Relaxed structures: GaAlAsSb

A uniaxial stress strained GaAlAsSb along [0001]. Positive strain is tensile. Indices refer to the conventional cell of the ordered crystal (R3m). The atoms and the rest of the lattice relaxed, so that the only stress is the imposed one.

GaAlAsSb (R3m), +0.5% uniaxial strain along [0001], relaxed in PBEsol (GPAW):
{"group": "R3m", "cell": {"a": 4.169, "c": 20.603}, "sites": [["Al", "3a", 0, 0, 0.0051], ["As", "3a", 0, 0, 0.3746], ["Ga", "3a", 0, 0, 0.4949], ["Sb", "3a", 0, 0, 0.8754]]}

GaAlAsSb (R3m), +1% uniaxial strain along [0001], relaxed in PBEsol (GPAW):
{"group": "R3m", "cell": {"a": 4.164, "c": 20.706}, "sites": [["Al", "3a", 0, 0, 0.0049], ["As", "3a", 0, 0, 0.3748], ["Ga", "3a", 0, 0, 0.4948], ["Sb", "3a", 0, 0, 0.8755]]}

GaAlAsSb (R3m), +1.5% uniaxial strain along [0001], relaxed in PBEsol (GPAW):
{"group": "R3m", "cell": {"a": 4.16, "c": 20.808}, "sites": [["Al", "3a", 0, 0, 0.9952], ["As", "3a", 0, 0, 0.625], ["Ga", "3a", 0, 0, 0.5054], ["Sb", "3a", 0, 0, 0.1244]]}

GaAlAsSb (R3m), +1.5% uniaxial strain along [0001], other dimensions held, relaxed in PBEsol (GPAW):
{"group": "R3m", "cell": {"a": 4.173, "c": 20.808}, "sites": [["Al", "3a", 0, 0, 0.9952], ["As", "3a", 0, 0, 0.6251], ["Ga", "3a", 0, 0, 0.5053], ["Sb", "3a", 0, 0, 0.1245]]}
